CaAgBi (F-43m)

CaAgBi was built from CaAgSb (F-43m) by replacing Sb by Bi.

VASP relaxed the cell in r2SCAN, with PBE PAW potentials (Ca_sv, Ag, Bi_d), a 450 eV cutoff, Gaussian smearing of 0.02 eV. A copy was also relaxed with PBEsol (Quantum ESPRESSO), the machine-learned potential PET-OMat-S and r2SCAN+D3(BJ) (GPAW).

Computing times, on virtual CPUs of a shared Intel Xeon server
Method | k-points | One run
r2SCAN (VASP) | 8×8×8 | not given
r2SCAN (GPAW) | 8×8×8 | 73 s on 2 CPUs
PBEsol (Quantum ESPRESSO) | 8×8×8 | not given
r2SCAN+D3(BJ) (GPAW) | 8×8×8 | 89 s on 2 CPUs
TASK (VASP) | 8×8×8 | not given
M05-2X (VASP) | 5×5×5 | not given
HSE06 (PySCF) | 5×5×5 | not given
PET-OMat-S | n/a | under 1 s on 1 CPU
One run is the wall time to compute the 3-atom cell from scratch, at fixed geometry with those k-points, plus any analysis of its bands, orbitals and charges, which differs between methods.

The crystal is cubic (F-43m). Its primitive cell in extended XYZ format, in Å:
3
Lattice="0 3.4672 3.4672 3.4672 0 3.4672 3.4672 3.4672 0" pbc="T T T"
Ca 0 0 0
Ag 5.201 5.201 5.201
Bi 3.467 3.467 3.467

Property | r2SCAN | PBEsol | PET-OMat-S | r2SCAN+D3(BJ)
Formation energy (eV/atom) | −0.628 | −0.566 | −0.531 | n/a
Volume per atom (Å³) | 27.79 | 26.87 | 28.53 | 27.16
Bulk modulus (GPa) | n/a | 51 | 45 | n/a
Shear modulus (GPa) | n/a | 25 | 22 | n/a
Debye temperature from elasticity (K) | n/a | 205 | 194 | n/a
Highest TO phonon at Γ (cm⁻¹) | n/a | 170 | 156 | n/a

It has no band gap in r2SCAN. M05-2X typically makes a semiconductor's gap 2.1 eV too wide. The hybrid M05-2X in the program VASP disagrees on the band gap, giving 1.91 eV.

A sample of this composition has been made, with a cell that fits P63mc (Świątek, 2025).

At 0 K, PBEsol finds no imaginary vibration at the zone centre.